Relaxed structures: TiTaAuC

In TiTaAuC, every Au atom was replaced by Cu, Zn or Ag. Each began in the structure of TiTaAuC, and the atoms and the lattice relaxed within its symmetry.

TiTaAuC (R3m), relaxed in PBEsol (our DFT code):
{"group": "R3m", "cell": {"a": 3.083, "c": 20.444}, "sites": [["Au", "3a", 0, 0, 0.7754], ["C", "3a", 0, 0, 0.611], ["Ta", "3a", 0, 0, 0.2196], ["Ti", "3a", 0, 0, 0.0005]]}

TiTaAuC (R3m), relaxed in TM (VASP):
{"group": "R3m", "cell": {"a": 3.084, "c": 20.617}, "sites": [["Au", "3a", 0, 0, 0.2245], ["C", "3a", 0, 0, 0.3891], ["Ta", "3a", 0, 0, 0.7803], ["Ti", "3a", 0, 0, 0.9994]]}

TiTaAuC (R3m), relaxed in r2SCAN+rVV10 (our DFT code):
{"group": "R3m", "cell": {"a": 3.099, "c": 20.465}, "sites": [["Au", "3a", 0, 0, 0.2244], ["C", "3a", 0, 0, 0.3893], ["Ta", "3a", 0, 0, 0.7804], ["Ti", "3a", 0, 0, 0.9993]]}

TiTaCuC (R3m), relaxed in PBEsol (our DFT code):
{"group": "R3m", "cell": {"a": 3.046, "c": 19.619}, "sites": [["C", "3a", 0, 0, 0.3886], ["Cu", "3a", 0, 0, 0.2243], ["Ta", "3a", 0, 0, 0.7841], ["Ti", "3a", 0, 0, 0.9964]]}

TiTaCuC (R3m), relaxed in TM (VASP):
{"group": "R3m", "cell": {"a": 3.049, "c": 19.763}, "sites": [["C", "3a", 0, 0, 0.6113], ["Cu", "3a", 0, 0, 0.7755], ["Ta", "3a", 0, 0, 0.2161], ["Ti", "3a", 0, 0, 0.0038]]}

TiTaZnC (R3m), relaxed in TM (VASP):
{"group": "R3m", "cell": {"a": 3.065, "c": 20.419}, "sites": [["C", "3a", 0, 0, 0.3886], ["Ta", "3a", 0, 0, 0.7817], ["Ti", "3a", 0, 0, 0.9992], ["Zn", "3a", 0, 0, 0.2239]]}

TiTaAgC (R3m), relaxed in PBEsol (our DFT code):
{"group": "R3m", "cell": {"a": 3.052, "c": 21.087}, "sites": [["Ag", "3a", 0, 0, 0.7754], ["C", "3a", 0, 0, 0.6117], ["Ta", "3a", 0, 0, 0.2207], ["Ti", "3a", 0, 0, 0.9988]]}

TiTaAgC (R3m), relaxed in TM (VASP):
{"group": "R3m", "cell": {"a": 3.057, "c": 21.258}, "sites": [["Ag", "3a", 0, 0, 0.2246], ["C", "3a", 0, 0, 0.3885], ["Ta", "3a", 0, 0, 0.7792], ["Ti", "3a", 0, 0, 0.0011]]}

TiTaAgC (R3m), relaxed in r2SCAN+rVV10 (our DFT code):
{"group": "R3m", "cell": {"a": 3.064, "c": 21.206}, "sites": [["Ag", "3a", 0, 0, 0.2246], ["C", "3a", 0, 0, 0.3884], ["Ta", "3a", 0, 0, 0.7791], ["Ti", "3a", 0, 0, 0.0013]]}

TiTaCuC (R3m), held on the lattice of TiTaAuC, relaxed in r2SCAN (our DFT code):
{"group": "R3m", "cell": {"a": 3.109, "c": 20.533}, "sites": [["C", "3a", 0, 0, 0.6104], ["Cu", "3a", 0, 0, 0.7775], ["Ta", "3a", 0, 0, 0.2178], ["Ti", "3a", 0, 0, 0.0009]]}

TiTaCuC (R3m), held on the lattice of TiTaAuC, relaxed in PBEsol (our DFT code):
{"group": "R3m", "cell": {"a": 3.083, "c": 20.444}, "sites": [["C", "3a", 0, 0, 0.6108], ["Cu", "3a", 0, 0, 0.7773], ["Ta", "3a", 0, 0, 0.2175], ["Ti", "3a", 0, 0, 0.001]]}

TiTaCuC (R3m), held on the lattice of TiTaAuC, relaxed in TM (VASP):
{"group": "R3m", "cell": {"a": 3.084, "c": 20.618}, "sites": [["C", "3a", 0, 0, 0.3894], ["Cu", "3a", 0, 0, 0.2228], ["Ta", "3a", 0, 0, 0.7824], ["Ti", "3a", 0, 0, 0.9989]]}
